Relaxed structures from a DFT study of interstitial Co in C (Fd-3m)

They can include metastable forms, forms that only their symmetry keeps from distorting, and reference structures, such as a clean host or a free molecule. Many lattices were held, and may come from another functional.

A supercell with the defect (64 C and 1 Co atoms, charge -1), relaxed in r2SCAN:
65
Lattice="0 0 7.1222 0 -7.1222 0 7.1222 0 0" pbc="T T T"
C 5.693 -4.704 0.273
C 0.448 -3.111 0.441
C 3.969 -3.11 0.437
C 2.206 -1.374 0.444
C 5.729 -1.421 0.421
C 3.814 -6.85 0.54
C 0.531 -6.701 0.504
C 2.227 -4.906 0.453
Co 5.541 -6.432 0.691
C 1.347 -3.997 1.339
C 4.87 -3.971 1.294
C 3.08 -2.258 1.342
C 6.661 -2.236 1.331
C 4.678 -0.696 1.257
C 1.364 -0.485 1.348
C 3.08 -5.829 1.363
C 6.928 -5.865 1.554
C 4.024 -4.914 2.209
C 2.221 -3.13 2.223
C 5.78 -3.117 2.216
C 0.439 -1.347 2.229
C 2.219 -6.686 2.263
C 0.505 -4.847 2.261
C 3.971 -1.395 2.275
C 5.96 -6.583 2.418
C 3.125 -4.015 3.107
C 6.682 -3.986 3.115
C 1.335 -2.232 3.117
C 4.893 -2.237 3.125
C 3.117 -0.45 3.136
C 1.367 -5.78 3.152
C 4.938 -5.76 3.152
C 6.702 -0.469 3.161
C 0.483 -6.678 4.027
C 4.016 -6.67 4.005
C 2.24 -4.9 4.011
C 5.795 -4.859 4.013
C 0.443 -3.106 4.01
C 4.009 -3.111 3.992
C 2.222 -1.334 4.016
C 5.791 -1.338 4.012
C 3.107 -5.784 4.886
C 6.717 -5.774 4.868
C 1.341 -4.005 4.898
C 4.89 -3.97 4.865
C 3.115 -2.225 4.891
C 6.673 -2.212 4.892
C 1.34 -0.441 4.91
C 4.902 -0.429 4.887
C 5.811 -6.619 5.702
C 3.957 -4.861 5.728
C 5.788 -3.096 5.749
C 2.221 -6.681 5.784
C 0.457 -4.893 5.793
C 2.216 -3.113 5.789
C 0.442 -1.332 5.79
C 4.003 -1.329 5.775
C 4.975 -5.568 6.426
C 4.884 -2.255 6.637
C 1.346 -5.792 6.694
C 3.096 -4.007 6.672
C 6.702 -3.961 6.653
C 1.322 -2.231 6.681
C 3.071 -0.47 6.653
C 6.682 -0.45 6.672

A supercell with the defect (216 C and 1 Co atoms, charge -1), relaxed in r2SCAN:
217
Lattice="0 0 10.6834 0 -10.6834 0 10.6834 0 0" pbc="T T T"
C 9.254 -8.256 0.264
C 4.004 -10.245 0.448
C 5.782 -8.472 0.445
C 0.465 -6.656 0.44
C 4.007 -6.678 0.445
C 7.537 -6.648 0.435
C 2.228 -4.894 0.443
C 5.771 -4.898 0.442
C 9.345 -4.895 0.439
C 0.44 -3.12 0.445
C 3.997 -3.133 0.446
C 7.548 -3.139 0.438
C 5.747 -1.372 0.438
C 9.289 -1.428 0.422
C 7.365 -10.419 0.539
C 0.537 -10.262 0.504
C 2.238 -8.45 0.453
C 2.243 -1.358 0.453
Co 9.09 -9.981 0.703
C 3.124 -9.35 1.343
C 4.898 -7.573 1.335
C 1.363 -7.54 1.342
C 8.432 -7.522 1.292
C 3.121 -5.784 1.337
C 6.659 -5.778 1.327
C 10.242 -5.781 1.329
C 1.334 -4.008 1.335
C 4.881 -4.021 1.336
C 8.45 -4.014 1.333
C 6.636 -2.273 1.347
C 3.12 -2.243 1.339
C 10.221 -2.241 1.338
C 8.235 -0.703 1.256
C 1.382 -0.482 1.35
C 4.883 -0.46 1.342
C 6.632 -9.392 1.362
C 10.496 -9.427 1.559
C 2.249 -10.245 2.245
C 4.011 -8.461 2.232
C 7.584 -8.474 2.21
C 2.242 -6.665 2.228
C 5.788 -6.682 2.222
C 9.348 -6.673 2.211
C 0.446 -4.896 2.225
C 4.004 -4.903 2.226
C 7.561 -4.901 2.223
C 2.226 -3.124 2.229
C 5.765 -3.144 2.228
C 9.341 -3.129 2.234
C 0.446 -1.349 2.234
C 4.003 -1.347 2.233
C 5.757 -10.248 2.257
C 0.516 -8.402 2.266
C 7.527 -1.407 2.281
C 9.529 -10.144 2.428
C 4.887 -9.356 3.134
C 3.127 -7.565 3.122
C 6.685 -7.575 3.108
C 10.25 -7.547 3.123
C 1.341 -5.781 3.118
C 4.898 -5.792 3.115
C 8.458 -5.788 3.11
C 3.116 -4.011 3.118
C 6.672 -4.017 3.119
C 10.237 -4.011 3.118
C 8.451 -2.253 3.143
C 1.336 -2.235 3.12
C 4.893 -2.235 3.121
C 3.125 -0.451 3.13
C 6.67 -0.457 3.136
C 1.383 -9.336 3.158
C 8.501 -9.322 3.161
C 10.267 -0.477 3.173
C 0.482 -10.245 4.046
C 4.008 -10.242 4.022
C 7.582 -10.239 4.011
C 2.253 -8.456 4.029
C 5.792 -8.462 4.005
C 9.358 -8.427 4.036
C 0.451 -6.664 4.01
C 4.013 -6.678 4.007
C 7.572 -6.678 4.001
C 2.229 -4.896 4.009
C 5.786 -4.903 4.006
C 9.348 -4.898 4.005
C 0.446 -3.121 4.011
C 4.005 -3.121 4.01
C 7.566 -3.132 4.019
C 9.354 -1.355 4.027
C 2.229 -1.339 4.014
C 5.783 -1.341 4.019
C 3.13 -9.348 4.912
C 6.683 -9.349 4.895
C 10.253 -9.341 4.911
C 1.345 -7.562 4.9
C 4.902 -7.568 4.895
C 8.466 -7.549 4.906
C 3.119 -5.787 4.897
C 6.678 -5.788 4.891
C 10.242 -5.778 4.897
C 1.338 -4.006 4.899
C 4.896 -4.01 4.897
C 8.456 -4.011 4.9
C 3.117 -2.229 4.901
C 6.676 -2.232 4.903
C 10.24 -2.235 4.908
C 1.355 -0.445 4.919
C 4.896 -0.449 4.906
C 8.464 -0.449 4.902
C 2.242 -10.238 5.797
C 5.788 -10.239 5.786
C 9.355 -10.235 5.789
C 0.457 -8.451 5.79
C 4.013 -8.458 5.789
C 7.571 -8.451 5.783
C 2.23 -6.674 5.788
C 5.788 -6.677 5.781
C 9.351 -6.661 5.785
C 0.447 -4.892 5.787
C 4.007 -4.897 5.787
C 7.568 -4.895 5.78
C 2.226 -3.116 5.79
C 5.785 -3.119 5.788
C 9.35 -3.118 5.789
C 0.451 -1.338 5.794
C 4.006 -1.338 5.792
C 7.568 -1.336 5.788
C 1.353 -9.345 6.673
C 4.894 -9.346 6.672
C 8.46 -9.34 6.669
C 3.121 -7.565 6.677
C 6.674 -7.562 6.666
C 10.244 -7.554 6.669
C 1.339 -5.783 6.677
C 4.897 -5.786 6.674
C 8.458 -5.772 6.663
C 3.116 -4.006 6.678
C 6.675 -4.006 6.673
C 10.239 -4.001 6.674
C 1.337 -2.225 6.682
C 4.894 -2.228 6.677
C 8.458 -2.224 6.676
C 3.119 -0.446 6.683
C 6.675 -0.444 6.673
C 10.246 -0.442 6.676
C 9.355 -8.439 7.544
C 7.565 -6.655 7.54
C 0.468 -10.23 7.55
C 4.004 -10.24 7.565
C 7.56 -10.231 7.555
C 2.234 -8.455 7.568
C 5.774 -8.456 7.551
C 0.449 -6.67 7.564
C 4.005 -6.675 7.565
C 2.226 -4.894 7.567
C 5.783 -4.895 7.563
C 9.348 -4.887 7.551
C 0.445 -3.113 7.566
C 4.004 -3.117 7.568
C 7.564 -3.116 7.56
C 2.227 -1.335 7.571
C 5.782 -1.336 7.562
C 9.349 -1.33 7.564
C 6.65 -9.342 8.43
C 10.275 -9.334 8.412
C 8.446 -7.526 8.411
C 6.672 -5.783 8.449
C 10.238 -5.765 8.438
C 8.455 -4.01 8.44
C 6.673 -2.226 8.448
C 4.885 -0.447 8.449
C 8.455 -0.428 8.443
C 3.118 -9.348 8.46
C 1.345 -7.563 8.458
C 4.89 -7.566 8.452
C 3.116 -5.784 8.456
C 1.335 -4.002 8.456
C 4.892 -4.007 8.455
C 3.112 -2.227 8.459
C 10.235 -2.225 8.454
C 1.339 -0.442 8.459
C 5.766 -10.244 9.328
C 9.371 -10.179 9.256
C 4.005 -8.458 9.348
C 0.458 -8.449 9.347
C 7.512 -8.418 9.277
C 2.231 -6.673 9.347
C 5.774 -6.673 9.342
C 9.355 -6.637 9.312
C 0.447 -4.89 9.342
C 4.001 -4.896 9.346
C 7.561 -4.894 9.336
C 2.223 -3.117 9.349
C 5.78 -3.12 9.344
C 9.34 -3.133 9.325
C 0.445 -1.336 9.348
C 4 -1.342 9.346
C 7.559 -1.337 9.335
C 2.229 -10.239 9.354
C 8.537 -9.125 9.98
C 4.891 -9.355 10.235
C 3.121 -7.565 10.24
C 6.657 -7.56 10.227
C 10.27 -7.51 10.21
C 1.344 -5.775 10.236
C 4.888 -5.786 10.234
C 8.451 -5.773 10.224
C 3.11 -4.01 10.238
C 6.664 -4.015 10.232
C 10.235 -4.007 10.231
C 8.444 -2.272 10.202
C 1.334 -2.229 10.241
C 4.875 -2.246 10.238
C 3.117 -0.453 10.242
C 6.62 -0.474 10.207
C 10.24 -0.447 10.237
C 1.35 -9.346 10.256

A supercell with the defect (64 C and 1 Co atoms, charge -1), relaxed in HSE06 with r2SCAN's correction to the forces for the k-mesh:
65
Lattice="0 0 7.0868 0 -7.0868 0 7.0868 0 0" pbc="T T T"
C 5.667 -4.675 0.26
C 2.218 -4.885 0.449
C 0.45 -3.097 0.438
C 3.952 -3.094 0.432
C 2.197 -1.369 0.439
C 5.704 -1.412 0.414
C 3.789 -6.827 0.535
C 0.526 -6.673 0.498
Co 5.489 -6.375 0.712
C 4.652 -0.691 1.247
C 1.341 -3.978 1.331
C 4.845 -3.948 1.286
C 3.066 -2.246 1.335
C 6.629 -2.224 1.323
C 1.358 -0.484 1.341
C 3.062 -5.802 1.356
C 6.892 -5.841 1.549
C 2.208 -6.655 2.25
C 4.007 -4.893 2.194
C 0.506 -4.823 2.25
C 2.213 -3.117 2.21
C 5.753 -3.104 2.202
C 0.44 -1.344 2.216
C 3.952 -1.392 2.264
C 5.941 -6.553 2.412
C 1.36 -5.752 3.135
C 4.916 -5.731 3.139
C 3.111 -3.997 3.091
C 6.65 -3.967 3.099
C 1.33 -2.222 3.101
C 4.871 -2.227 3.11
C 6.673 -0.473 3.149
C 3.102 -0.449 3.12
C 0.483 -6.649 4.004
C 3.999 -6.639 3.984
C 2.231 -4.877 3.988
C 5.769 -4.838 3.994
C 0.444 -3.093 3.988
C 3.991 -3.099 3.97
C 2.213 -1.33 3.994
C 5.764 -1.336 3.991
C 6.685 -5.746 4.843
C 4.866 -3.952 4.842
C 3.092 -5.757 4.86
C 1.336 -3.986 4.872
C 3.1 -2.216 4.865
C 6.641 -2.202 4.868
C 1.334 -0.441 4.886
C 4.879 -0.428 4.864
C 5.787 -6.59 5.675
C 3.937 -4.838 5.696
C 5.763 -3.083 5.718
C 3.985 -1.326 5.743
C 2.211 -6.65 5.752
C 0.458 -4.871 5.761
C 2.208 -3.099 5.758
C 0.441 -1.327 5.76
C 4.955 -5.538 6.396
C 3.081 -3.988 6.639
C 6.674 -3.939 6.615
C 1.316 -2.22 6.647
C 4.86 -2.244 6.603
C 3.053 -0.472 6.614
C 6.645 -0.444 6.643
C 1.338 -5.765 6.66

A supercell with the defect (64 C and 1 Co atoms, charge -1), relaxed in PBEsol with r2SCAN's correction to the forces for the k-mesh:
65
Lattice="0 0 7.1099 0 -7.1099 0 7.1099 0 0" pbc="T T T"
C 5.689 -4.706 0.284
C 0.45 -3.107 0.44
C 3.966 -3.106 0.436
C 2.206 -1.371 0.442
C 5.725 -1.421 0.422
C 3.817 -6.827 0.533
C 0.532 -6.689 0.496
C 2.225 -4.897 0.45
Co 5.561 -6.45 0.661
C 1.345 -3.988 1.336
C 4.863 -3.967 1.299
C 3.076 -2.253 1.341
C 6.651 -2.233 1.33
C 4.673 -0.695 1.264
C 1.362 -0.482 1.347
C 3.078 -5.812 1.359
C 6.916 -5.846 1.549
C 4.017 -4.906 2.205
C 2.219 -3.125 2.219
C 5.771 -3.114 2.214
C 0.44 -1.346 2.224
C 2.217 -6.675 2.256
C 0.507 -4.836 2.26
C 3.962 -1.396 2.275
C 5.938 -6.577 2.404
C 1.364 -5.769 3.146
C 4.923 -5.752 3.144
C 3.119 -4.008 3.103
C 6.67 -3.978 3.113
C 1.332 -2.227 3.113
C 4.885 -2.234 3.122
C 3.109 -0.449 3.132
C 6.689 -0.468 3.155
C 0.482 -6.668 4.015
C 4.008 -6.66 3.997
C 2.236 -4.892 4.003
C 5.786 -4.855 4.004
C 0.444 -3.103 4.003
C 4.003 -3.108 3.985
C 2.219 -1.333 4.008
C 5.782 -1.339 4.003
C 3.099 -5.774 4.877
C 6.703 -5.764 4.86
C 1.338 -3.998 4.89
C 4.88 -3.965 4.858
C 3.109 -2.221 4.884
C 6.663 -2.211 4.883
C 1.338 -0.442 4.9
C 4.892 -0.43 4.878
C 5.8 -6.614 5.69
C 3.947 -4.851 5.715
C 5.779 -3.095 5.74
C 2.218 -6.67 5.772
C 0.457 -4.887 5.782
C 2.214 -3.108 5.778
C 0.446 -1.335 5.775
C 3.998 -1.329 5.765
C 4.958 -5.561 6.416
C 6.69 -3.956 6.643
C 4.875 -2.251 6.628
C 3.067 -0.468 6.642
C 1.344 -5.781 6.68
C 3.09 -3.998 6.661
C 1.322 -2.227 6.669
C 6.681 -0.46 6.65
